Computed properties of ScZr5Rh6 (Cmmm)

The starting structure is a calculated one from the Alexandria database (agm006110254).

Our DFT code relaxed the cell in r2SCAN, with our DFT code's soft PAW datasets, plane waves to 500 eV, Gaussian smearing of 0.1 eV. That geometry also served for the hybrid HSE06 (our DFT code). A copy was also relaxed with PBEsol (our DFT code) and the machine-learned potential MACE-MPA-0.

Computing times, on virtual CPUs of a shared AMD EPYC server
Method | k-points | One run
r2SCAN (our DFT code) | 8×8×5 | 1.9 min on 1 CPU
r2SCAN (VASP) | 8×8×5 | not given
PBEsol (our DFT code) | 8×8×5 | 76 s on 1 CPU
r2SCAN+SOC (our DFT code) | 8×8×5 | 1.7 min on 4 CPUs
mBEEF (VASP) | 8×8×5 | not given
HSE06 (our DFT code) | 8×8×5 | 59 s on 16 CPUs
HSEsol (our DFT code) | 8×8×5 | 1.9 min on 16 CPUs
MACE-MPA-0 | n/a | under 1 s on 1 CPU
One run is the wall time to compute the 12-atom cell from scratch, at fixed geometry with those k-points, plus any analysis of its bands, orbitals and charges, which differs between methods.

HSE06 tends to make a metal's bands too wide and its moments too large, so a GGA is often nearer to measurement. The density of states is a broadened average over interpolated bands, and can be 20% or more from the value at the Fermi level itself.

data_ScZr5Rh6
_symmetry_space_group_name_H-M 'Cmmm'
_symmetry_Int_Tables_number 65
_cell_length_a 4.637
_cell_length_b 13.927
_cell_length_c 6.509
_cell_angle_alpha 90
_cell_angle_beta 90
_cell_angle_gamma 90
loop_
_atom_site_label
_atom_site_fract_x
_atom_site_fract_y
_atom_site_fract_z
Sc1 0 0 0
Zr1 0 0 0.5
Zr2 0 0.3352 0
Zr3 0 0.3337 0.5
Rh1 0 0.5 0.2506
Rh2 0 0.1676 0.2496

Property | Method and value
Formation energy (eV/atom) | r2SCAN gives −0.854, PBEsol gives −0.793, MACE-MPA-0 gives −0.810
Volume per atom (Å³) | r2SCAN gives 17.51, PBEsol gives 17.08, MACE-MPA-0 gives 17.84
Bulk modulus (GPa) | PBEsol gives 174, MACE-MPA-0 gives 153
Density of states within 0.4 eV of E_F (states/eV per atom) | r2SCAN gives 0.86, HSE06 gives 0.73, PBEsol gives 0.89
Highest phonon at Γ (cm⁻¹) | PBEsol gives 255, MACE-MPA-0 gives 212

It has no band gap in r2SCAN, and the states at the Fermi level are mainly Zr d and Rh d. It has none in HSE06 or HSEsol either.

At 0 K, PBEsol finds no imaginary vibration at the zone centre.